Relaxed structures: FeCo2Ga

In FeCo2Ga, one Fe atom in 8 was replaced by Sb, Pt or Au. All runs used one cell of 32 atoms, in which the atoms and the lattice relaxed.

Sb substituting for Fe in FeCo2Ga (Fm-3m), 1 in 8, spin-polarized, relaxed in PBEsol:
{"group": "Fm-3m", "cell": {"a": 11.369}, "sites": [["Co", "32f", 0.1255, 0.1255, 0.3745], ["Co", "32f", 0.1272, 0.1272, 0.1272], ["Fe", "4b", 0, 0, 0.5], ["Fe", "24d", 0, 0.25, 0.25], ["Ga", "8c", 0.25, 0.25, 0.25], ["Ga", "24e", 0, 0, 0.2564], ["Sb", "4a", 0, 0, 0]]}

Pt substituting for Fe in FeCo2Ga (Fm-3m), 1 in 8, spin-polarized, relaxed in PBEsol:
{"group": "Fm-3m", "cell": {"a": 11.33}, "sites": [["Co", "32f", 0.1249, 0.1249, 0.3751], ["Co", "32f", 0.1276, 0.1276, 0.1276], ["Fe", "4b", 0, 0, 0.5], ["Fe", "24d", 0, 0.25, 0.25], ["Ga", "8c", 0.25, 0.25, 0.25], ["Ga", "24e", 0, 0, 0.2509], ["Pt", "4a", 0, 0, 0]]}

Au substituting for Fe in FeCo2Ga (Fm-3m), 1 in 8, spin-polarized, relaxed in PBEsol:
{"group": "Fm-3m", "cell": {"a": 11.345}, "sites": [["Au", "4a", 0, 0, 0], ["Co", "32f", 0.125, 0.125, 0.375], ["Co", "32f", 0.1284, 0.1284, 0.1284], ["Fe", "4b", 0, 0, 0.5], ["Fe", "24d", 0, 0.25, 0.25], ["Ga", "8c", 0.25, 0.25, 0.25], ["Ga", "24e", 0, 0, 0.2521]]}
